Computed properties of GaAl2BN4 (Pmm2)

The starting structure is that of BN (P6_3/mmc), with 1/2 of the B replaced by Al and 1/4 of the B replaced by Ga in one ordered arrangement.

Method
The geometry is from rev-vdW-DF2 (VASP, 520 eV cutoff) under symmetry constraints. Single-point runs followed with the hybrid HSE06@PBE (GPAW) and r2SCAN (VASP).

Computing times, on virtual CPUs of a shared server
Method | k-points | One run
rev-vdW-DF2 (VASP) | 8×4×5 | not given
r2SCAN (VASP) | 8×4×5 | not given
HSE06@PBE (GPAW) | 5×2×3 | 79 s on 2 CPUs
One run is the wall time to compute the 8-atom cell from scratch, at fixed geometry with those k-points, plus any analysis of its bands, orbitals and charges, which differs between methods.

A machine-learned potential finds that this structure, once disturbed, distorts and gains at least 409 meV per atom.

Structure
data_GaAl2BN4
_symmetry_space_group_name_H-M 'Pmm2'
_symmetry_Int_Tables_number 25
_cell_length_a 2.992
_cell_length_b 6.84
_cell_length_c 5.281
_cell_angle_alpha 90
_cell_angle_beta 90
_cell_angle_gamma 90
loop_
_atom_site_label
_atom_site_fract_x
_atom_site_fract_y
_atom_site_fract_z
B1 0.5 0 0.5584
N1 0.5 0 0.838
N2 0 0.5 0.6161
N3 0 0 0.4103
N4 0.5 0.5 0.1286
Al1 0 0 0.0441
Al2 0.5 0.5 0.4558
Ga1 0 0.5 0.9486

Properties
Property | rev-vdW-DF2 | HSE06@PBE | r2SCAN
Band gap (eV) | 1.93 | 3.07 | 2.36
Formation energy (eV/atom) | −0.594 | n/a | n/a
Volume per atom (Å³) | 13.51 | n/a | n/a
Harmonic-mean electron mass (m_e) | 0.342 | n/a | 0.345
Harmonic-mean hole mass (m_e) | 2.16 | n/a | 2.25

In rev-vdW-DF2 the gap is indirect; the valence edge is mainly N p.

Stability
At 0 K, rev-vdW-DF2 finds it unstable, with imaginary vibration at the zone centre (down to 164i cm⁻¹).